Relaxed structures: TiSiO4

A uniaxial stress strained TiSiO4 along [001]. Positive strain is tensile. Indices refer to the conventional cell of the ordered crystal (P2). The atoms and the rest of the lattice relaxed, so that the only stress is the imposed one.

TiSiO4 (P2), -3% uniaxial strain along [001], relaxed in PBEsol:
{"group": "P2", "cell": {"a": 5.796, "b": 5.37, "c": 8.955, "beta": 91.43}, "sites": [["O", "2e", 0.0901, 0.2961, 0.1351], ["O", "2e", 0.1474, 0.7915, 0.6386], ["O", "2e", 0.2109, 0.1697, 0.4095], ["O", "2e", 0.2137, 0.6518, 0.9482], ["O", "2e", 0.4384, 0.5294, 0.2742], ["O", "2e", 0.4906, 0.0578, 0.1881], ["Si", "1a", 0, 0.4763, 0], ["Si", "2e", 0.3095, 0.2629, 0.2507], ["Ti", "1b", 0, 0.9798, 0.5], ["Ti", "2e", 0.3621, 0.7627, 0.7853]]}

TiSiO4 (P2), -1.5% uniaxial strain along [001], relaxed in PBEsol:
{"group": "P2", "cell": {"a": 5.808, "b": 5.35, "c": 9.093, "beta": 90.8}, "sites": [["O", "2e", 0.097, 0.293, 0.1301], ["O", "2e", 0.1547, 0.791, 0.6328], ["O", "2e", 0.2032, 0.1697, 0.4031], ["O", "2e", 0.2082, 0.6511, 0.9412], ["O", "2e", 0.4337, 0.5324, 0.2725], ["O", "2e", 0.4954, 0.0597, 0.1896], ["Si", "1a", 0, 0.4743, 0], ["Si", "2e", 0.3088, 0.2632, 0.2479], ["Ti", "1b", 0, 0.9788, 0.5], ["Ti", "2e", 0.3599, 0.7633, 0.7816]]}

TiSiO4 (P2), +1.5% uniaxial strain along [001], relaxed in PBEsol:
{"group": "P2", "cell": {"a": 5.818, "b": 5.32, "c": 9.37, "beta": 90.44}, "sites": [["O", "2e", 0.1179, 0.7118, 0.8827], ["O", "2e", 0.1716, 0.2092, 0.3812], ["O", "2e", 0.1837, 0.8296, 0.6111], ["O", "2e", 0.1927, 0.35, 0.076], ["O", "2e", 0.4265, 0.4636, 0.7294], ["O", "2e", 0.4943, 0.938, 0.1948], ["Si", "1a", 0, 0.5288, 0], ["Si", "2e", 0.3085, 0.7364, 0.7577], ["Ti", "1b", 0, 0.021, 0.5], ["Ti", "2e", 0.3553, 0.2365, 0.228]]}

TiSiO4 (P2), +3% uniaxial strain along [001], relaxed in PBEsol:
{"group": "P2", "cell": {"a": 5.801, "b": 5.309, "c": 9.509, "beta": 90.92}, "sites": [["O", "2e", 0.1297, 0.7124, 0.8896], ["O", "2e", 0.1725, 0.8287, 0.6184], ["O", "2e", 0.1801, 0.2084, 0.3884], ["O", "2e", 0.1836, 0.3501, 0.0847], ["O", "2e", 0.4248, 0.4635, 0.7298], ["O", "2e", 0.4907, 0.9388, 0.1979], ["Si", "1a", 0, 0.5291, 0], ["Si", "2e", 0.3082, 0.7366, 0.7604], ["Ti", "1b", 0, 0.0194, 0.5], ["Ti", "2e", 0.3528, 0.2372, 0.2329]]}

TiSiO4 (P2), +3% uniaxial strain along [001], other dimensions held, relaxed in PBEsol:
{"group": "P2", "cell": {"a": 5.817, "b": 5.332, "c": 9.508, "beta": 90.15}, "sites": [["O", "2e", 0.1247, 0.2936, 0.1136], ["O", "2e", 0.1747, 0.797, 0.6151], ["O", "2e", 0.1762, 0.1751, 0.3844], ["O", "2e", 0.1862, 0.6539, 0.9192], ["O", "2e", 0.4364, 0.5267, 0.2709], ["O", "2e", 0.4988, 0.0514, 0.1973], ["Si", "1a", 0, 0.4765, 0], ["Si", "2e", 0.308, 0.2606, 0.2414], ["Ti", "1b", 0, 0.9873, 0.5], ["Ti", "2e", 0.3522, 0.7599, 0.7697]]}
